Relaxed structures: PbHfO3

In PbHfO3, every Hf atom was replaced by Ti, Zr or Sn. Each began in the structure of PbHfO3, and the atoms and the lattice relaxed within its symmetry.

PbHfO3 (R3c), relaxed in PBEsol (GPAW):
{"group": "R3c", "cell": {"a": 5.818, "c": 14.349}, "sites": [["Hf", "6a", 0, 0, 0.2301], ["O", "18b", 0.1243, 0.3475, 0.3011], ["Pb", "6a", 0, 0, 0.5]]}

PbHfO3 (R3c), relaxed in WC (Quantum ESPRESSO):
{"group": "R3c", "cell": {"a": 5.806, "c": 14.293}, "sites": [["Hf", "6a", 0, 0, 0.2302], ["O", "18b", 0.1226, 0.3454, 0.3021], ["Pb", "6a", 0, 0, 0.497]]}

PbHfO3 (R3c), relaxed in r2SCAN (VASP):
{"group": "R3c", "cell": {"a": 5.82, "c": 14.383}, "sites": [["Hf", "6a", 0, 0, 0.2699], ["O", "18b", 0.0132, 0.4699, 0.0325], ["Pb", "6a", 0, 0, 0.4993]]}

PbTiO3 (R3c), unstable to distortion according to a learned potential, relaxed in PBEsol (GPAW):
{"group": "R3c", "cell": {"a": 5.564, "c": 13.809}, "sites": [["O", "18b", 0.1672, 0.3386, 0.3011], ["Pb", "6a", 0, 0, 0.4951], ["Ti", "6a", 0, 0, 0.235]]}

PbTiO3 (R3c), unstable to distortion according to a learned potential, relaxed in WC (Quantum ESPRESSO):
{"group": "R3c", "cell": {"a": 5.559, "c": 13.775}, "sites": [["O", "18b", 0.004, 0.5003, 0.0313], ["Pb", "6a", 0, 0, 0.0076], ["Ti", "6a", 0, 0, 0.265]]}

PbTiO3 (started in R3c), unstable to distortion according to a learned potential, relaxed in r2SCAN (VASP):
{"group": "R3m", "cell": {"a": 5.591, "c": 6.944}, "sites": [["O", "9b", 0.1687, 0.3373, 0.3981], ["Pb", "3a", 0, 0, 0.0097], ["Ti", "3a", 0, 0, 0.5293]]}

PbZrO3 (R3c), relaxed in PBEsol (GPAW):
{"group": "R3c", "cell": {"a": 5.836, "c": 14.419}, "sites": [["O", "18b", 0.1272, 0.3488, 0.2996], ["Pb", "6a", 0, 0, 0.0028], ["Zr", "6a", 0, 0, 0.2318]]}

PbZrO3 (R3c), relaxed in WC (Quantum ESPRESSO):
{"group": "R3c", "cell": {"a": 5.844, "c": 14.409}, "sites": [["O", "18b", 0.12, 0.3474, 0.3008], ["Pb", "6a", 0, 0, 0.4998], ["Zr", "6a", 0, 0, 0.2314]]}

PbZrO3 (R3c), relaxed in r2SCAN (VASP):
{"group": "R3c", "cell": {"a": 5.881, "c": 14.554}, "sites": [["O", "18b", 0.133, 0.3491, 0.2992], ["Pb", "6a", 0, 0, 0.0041], ["Zr", "6a", 0, 0, 0.2317]]}

PbSnO3 (R3c), relaxed in WC (Quantum ESPRESSO):
{"group": "R3c", "cell": {"a": 5.803, "c": 14.127}, "sites": [["O", "18b", 0.0154, 0.4478, 0.0304], ["Pb", "6a", 0, 0, 0.0058], ["Sn", "6a", 0, 0, 0.2695]]}

PbSnO3 (R3c), relaxed in r2SCAN (VASP):
{"group": "R3c", "cell": {"a": 5.788, "c": 14.151}, "sites": [["O", "18b", 0.0138, 0.4561, 0.0303], ["Pb", "6a", 0, 0, 0.0053], ["Sn", "6a", 0, 0, 0.2704]]}

PbTiO3 (R3m), held on the lattice of PbHfO3, relaxed in PBEsol (GPAW):
{"group": "R3m", "cell": {"a": 5.818, "c": 7.175}, "sites": [["O", "9b", 0.0012, 0.5006, 0.0754], ["Pb", "3a", 0, 0, 0.986], ["Ti", "3a", 0, 0, 0.521]]}

PbTiO3 (R3m), held on the lattice of PbHfO3, relaxed in WC (Quantum ESPRESSO):
{"group": "R3m", "cell": {"a": 5.806, "c": 7.147}, "sites": [["O", "9b", 0.0022, 0.5011, 0.0736], ["Pb", "3a", 0, 0, 0.9914], ["Ti", "3a", 0, 0, 0.521]]}

PbTiO3 (R3m), held on the lattice of PbHfO3, relaxed in r2SCAN (VASP):
{"group": "R3m", "cell": {"a": 5.82, "c": 7.189}, "sites": [["O", "9b", 0.0017, 0.5008, 0.0745], ["Pb", "3a", 0, 0, 0.9887], ["Ti", "3a", 0, 0, 0.5209]]}
